Hexagonal NaInAsH from first principles

This crystal was derived from NaAlAsH (P63mc) by replacing Al by In.

Method
The geometry is from PBEsol (GPAW, 550 eV cutoff) under symmetry constraints. Values from the hybrid HSE06 (VASP), the machine-learned potential MACE-MPA-0 and r2SCAN (GPAW) follow a separate relaxation.

Computing times, on virtual CPUs of a shared Intel Xeon server
Method | k-points | One run
PBEsol (GPAW) | 7×7×2 | 44 s on 2 CPUs
r2SCAN (GPAW) | 7×7×2 | 1.7 min on 2 CPUs
DD-RSH-CAM (VASP) | 4×4×1 | not given
HSE06 (VASP) | 5×5×2 | not given
MACE-MPA-0 | n/a | under 1 s on 1 CPU
One run is the wall time to compute the 8-atom cell from scratch, at fixed geometry with those k-points, plus any analysis of its bands, orbitals and charges, which differs between methods. One run of DD-RSH-CAM (VASP) leaves out the run for its permittivity. Semilocal runs correct the energies, forces and stresses of HSE06 (VASP) for a coarse k-mesh, and a single run's time leaves them out.

The HSE06 k-mesh is coarse, which can put its gap about 0.05 eV off.

Structure
The crystal is hexagonal (P63mc). Its primitive cell in POSCAR format:
NaInAsH
1.0
4.209 0 0
-2.1045 3.6451 0
0 0 10.841
H Na In As
2 2 2 2
Direct
0 0 0.0621
0 0 0.5621
0.3333 0.6667 0.9998
0.6667 0.3333 0.4998
0 0 0.2298
0 0 0.7298
0.3333 0.6667 0.3223
0.6667 0.3333 0.8223

Na has 3 H at 2.52 Å; In has 3 As at 2.63 and 1 H at 1.82 Å.

Properties
Property | Method and value
Band gap (eV) | PBEsol gives 0.86, HSE06 gives 1.65, r2SCAN gives 1.38
Formation energy (eV/atom) | PBEsol gives −0.246, HSE06 gives −0.330, MACE-MPA-0 gives −0.277, r2SCAN gives −0.379
Volume per atom (Å³) | PBEsol gives 20.79, HSE06 gives 21.53, MACE-MPA-0 gives 22.02, r2SCAN gives 21.25
Bulk modulus (GPa) | PBEsol gives 30, MACE-MPA-0 gives 24, r2SCAN gives 31
Harmonic-mean electron mass (m_e) | PBEsol gives 0.081, r2SCAN gives 0.102
Harmonic-mean hole mass (m_e) | PBEsol gives 0.53, r2SCAN gives 0.96

In PBEsol the gap is indirect; the valence edge is mainly As p and H s; the conduction edge is mainly In s and As s.

Stability
At 0 K, PBEsol finds no imaginary vibration at the zone centre.